Relaxed structures: Fe3Pt

In Fe3Pt, every Fe atom was replaced by Al, Ni or Ru. Each began in the structure of Fe3Pt, and the atoms and the lattice relaxed within its symmetry.

Fe3Pt (Pm-3m), spin-polarized, relaxed in rSCAN (VASP):
{"group": "Pm-3m", "cell": {"a": 3.738}, "sites": [["Fe", "3d", 0, 0, 0.5], ["Pt", "1b", 0.5, 0.5, 0.5]]}

Al3Pt (Pm-3m), relaxed in PBEsol (VASP):
{"group": "Pm-3m", "cell": {"a": 3.901}, "sites": [["Al", "3d", 0, 0, 0.5], ["Pt", "1b", 0.5, 0.5, 0.5]]}

Al3Pt (Pm-3m), relaxed in LDA (GPAW):
{"group": "Pm-3m", "cell": {"a": 3.875}, "sites": [["Al", "3d", 0, 0, 0.5], ["Pt", "1b", 0.5, 0.5, 0.5]]}

Al3Pt (Pm-3m), relaxed in rSCAN (VASP):
{"group": "Pm-3m", "cell": {"a": 3.897}, "sites": [["Al", "3d", 0, 0, 0.5], ["Pt", "1b", 0.5, 0.5, 0.5]]}

Ru3Pt (Pm-3m), relaxed in PBE (SIESTA):
{"group": "Pm-3m", "cell": {"a": 3.85}, "sites": [["Pt", "1b", 0.5, 0.5, 0.5], ["Ru", "3d", 0, 0, 0.5]]}

Ru3Pt (Pm-3m), held on the lattice of Fe3Pt, relaxed in PBEsol (VASP):
{"group": "Pm-3m", "cell": {"a": 3.672}, "sites": [["Pt", "1b", 0.5, 0.5, 0.5], ["Ru", "3d", 0, 0, 0.5]]}

Ru3Pt (Pm-3m), held on the lattice of Fe3Pt, relaxed in LDA (GPAW):
{"group": "Pm-3m", "cell": {"a": 3.524}, "sites": [["Pt", "1b", 0.5, 0.5, 0.5], ["Ru", "3d", 0, 0, 0.5]]}

Ru3Pt (Pm-3m), held on the lattice of Fe3Pt, relaxed in rSCAN (VASP):
{"group": "Pm-3m", "cell": {"a": 3.738}, "sites": [["Pt", "1b", 0.5, 0.5, 0.5], ["Ru", "3d", 0, 0, 0.5]]}
